Computed properties of Ta4Pt5Zn (P4/mmm)

The starting structure is a calculated one from the Alexandria database (agm006111741).

Our DFT code relaxed the cell in r2SCAN, with our DFT code's soft PAW datasets, plane waves to 500 eV, Gaussian smearing of 0.1 eV. That geometry also served for the hybrid HSE06 (our DFT code). A copy was also relaxed with PBEsol (our DFT code) and the machine-learned potential PET-OMat-S.

Computing times, on virtual CPUs of a shared AMD EPYC server
Method | k-points | One run
r2SCAN (our DFT code) | 11×11×2 | 86 s on 1 CPU
r2SCAN (VASP) | 11×11×2 | not given
PBEsol (our DFT code) | 11×11×2 | 54 s on 1 CPU
r2SCAN+SOC (our DFT code) | 11×11×2 | 56 s on 2 CPUs
HSE06 (our DFT code) | 10×10×2 | 20 s on 16 CPUs
HISS (our DFT code) | 10×10×2 | 24 s on 16 CPUs
PET-OMat-S | n/a | under 1 s on 1 CPU
One run is the wall time to compute the 10-atom cell from scratch, at fixed geometry with those k-points, plus any analysis of its bands, orbitals and charges, which differs between methods.

HSE06 tends to make a metal's bands too wide and its moments too large, so a GGA is often nearer to measurement. The density of states is a broadened average over interpolated bands, and can be 20% or more from the value at the Fermi level itself.

Property | Method and value
Formation energy (eV/atom) | r2SCAN gives −0.683, PBEsol gives −0.657, PET-OMat-S gives −0.647
Volume per atom (Å³) | r2SCAN gives 15.76, PBEsol gives 15.53, PET-OMat-S gives 16.08
Bulk modulus (GPa) | PBEsol gives 251, PET-OMat-S gives 216
Density of states at E_F (states/eV per atom) | r2SCAN gives 0.43, HSE06 gives 0.33, PBEsol gives 0.47
Shear modulus (GPa) | PBEsol gives 122, PET-OMat-S gives 106
Debye temperature from elasticity (K) | PBEsol gives 339, PET-OMat-S gives 317
Highest phonon at Γ (cm⁻¹) | PBEsol gives 204, PET-OMat-S gives 193

It has no band gap in r2SCAN, and the states at the Fermi level are mainly Ta d and Pt d. It has none in HSE06 or HISS either.

At 0 K, PBEsol finds no imaginary vibration at the zone centre.

The crystal is tetragonal (P4/mmm). Its primitive cell in POSCAR format:
Ta4Pt5Zn
1.0
2.8208 0 0
0 2.8208 0
0 0 19.8019
Zn Ta Pt
1 4 5
Direct
0 0 0.5
0 0 0.1028
0 0 0.8972
0 0 0.3087
0 0 0.6913
0.5 0.5 0
0.5 0.5 0.2062
0.5 0.5 0.7938
0.5 0.5 0.4084
0.5 0.5 0.5916